Crystal record: CoRuNi4Zn2C2 (I4/mmm)

This crystal was modelled from CoNi2ZnC (P4/mmm) by replacing 50% of the Co by Ru in an ordered pattern.

Method
We optimised the atoms and lattice with plane-wave r2SCAN in our DFT code, keeping the symmetry. For comparison we relaxed it with the hybrid HSE06 (our DFT code) and PBEsol (our DFT code).

Computing times, on virtual CPUs of a shared AMD EPYC server
Method | k-points | One run
r2SCAN (our DFT code) | 8×8×8 | 64 s on 1 CPU
PBEsol (our DFT code) | 8×8×8 | 39 s on 1 CPU
TM (VASP) | 8×8×8 | not given
r2SCAN (our DFT code, second run) | 8×8×8 | 1.9 min on 1 CPU
HSE06 (our DFT code) | 8×8×8 | 48 s on 8 CPUs
HSE03 (our DFT code) | 8×8×8 | 46 s on 8 CPUs
One run is the wall time to compute the 10-atom cell from scratch, at fixed geometry with those k-points, plus any analysis of its bands, orbitals and charges, which differs between methods.

The properties listed below are for a state with no moment on Co or Ni. The formation energy's elemental references include diamond-cubic C. HSE06 tends to make a metal's bands too wide and its moments too large, so a GGA is often nearer to measurement. The density of states is a broadened average over interpolated bands, and can be 20% or more from the value at the Fermi level itself.

Properties
Property | r2SCAN | HSE06 | PBEsol
Formation energy (eV/atom) | −0.031 | −0.010 | −0.073
Volume per atom (Å³) | 10.74 | 10.70 | 10.63
Bulk modulus (GPa) | 227 | 226 | 234
Density of states within 0.4 eV of E_F (states/eV per atom) | 0.50 | 0.26 | 0.54
Shear modulus (GPa) | 97 | 104 | 101

It has no band gap in r2SCAN. It has none in HSE06 or HSE03 either. The machine-learned potential MACE-MPA-0 disagrees on the shear modulus, giving 70 GPa.

Stability
At 0 K, PBEsol finds no imaginary vibration at the zone centre, though the machine-learned potential MACE-MPA-0 finds a vibration that is very soft or unstable. Its r2SCAN energy of mixing from CoNi2ZnC and RuNi2ZnC in the P4/mmm structure is +7 meV/atom.

Structure
data_CoRuNi4Zn2C2
_symmetry_space_group_name_H-M 'I4/mmm'
_symmetry_Int_Tables_number 139
_cell_length_a 5.311
_cell_length_b 5.311
_cell_length_c 7.615
_cell_angle_alpha 90
_cell_angle_beta 90
_cell_angle_gamma 90
loop_
_atom_site_label
_atom_site_fract_x
_atom_site_fract_y
_atom_site_fract_z
C1 0 0 0.2594
Ru1 0 0 0
Co1 0 0 0.5
Ni1 0.25 0.25 0.25
Zn1 0 0.5 0